Relaxed structures: CdSnO3

Biaxial strain was applied to CdSnO3 in the (010) plane. Positive strain is tensile. Indices refer to the conventional cell of the ordered crystal (C2/m). The atoms and the rest of the lattice relaxed, so that the only stress is the imposed one.

CdSnO3 (C2/m), -1% biaxial strain in the (010) plane, relaxed in PBEsol (VASP):
{"group": "C2/m", "cell": {"a": 13.796, "b": 3.312, "c": 6.254, "beta": 105.3}, "sites": [["Cd", "4i", 0.0813, 0, 0.7707], ["O", "4i", 0.0186, 0.5, 0.2721], ["O", "4i", 0.1745, 0, 0.1133], ["O", "4i", 0.1808, 0, 0.548], ["Sn", "4i", 0.1641, 0.5, 0.3044]]}

CdSnO3 (C2/m), +1% biaxial strain in the (010) plane, relaxed in PBEsol (VASP):
{"group": "C2/m", "cell": {"a": 14.075, "b": 3.269, "c": 6.38, "beta": 105.3}, "sites": [["Cd", "4i", 0.0827, 0, 0.7742], ["O", "4i", 0.0188, 0.5, 0.2786], ["O", "4i", 0.1702, 0, 0.1172], ["O", "4i", 0.1824, 0, 0.553], ["Sn", "4i", 0.1622, 0.5, 0.3107]]}

CdSnO3 (C2/m), +2% biaxial strain in the (010) plane, relaxed in PBEsol (VASP):
{"group": "C2/m", "cell": {"a": 14.214, "b": 3.249, "c": 6.443, "beta": 105.3}, "sites": [["Cd", "4i", 0.0831, 0, 0.7758], ["O", "4i", 0.0189, 0.5, 0.2811], ["O", "4i", 0.1684, 0, 0.119], ["O", "4i", 0.183, 0, 0.5549], ["Sn", "4i", 0.1614, 0.5, 0.3135]]}

CdSnO3 (C2/m), +2% biaxial strain in the (010) plane, other dimensions held, relaxed in PBEsol (VASP):
{"group": "C2/m", "cell": {"a": 14.214, "b": 3.29, "c": 6.443, "beta": 105.3}, "sites": [["Cd", "4i", 0.082, 0, 0.7759], ["O", "4i", 0.0188, 0.5, 0.2817], ["O", "4i", 0.167, 0, 0.1202], ["O", "4i", 0.1831, 0, 0.5554], ["Sn", "4i", 0.1615, 0.5, 0.3138]]}
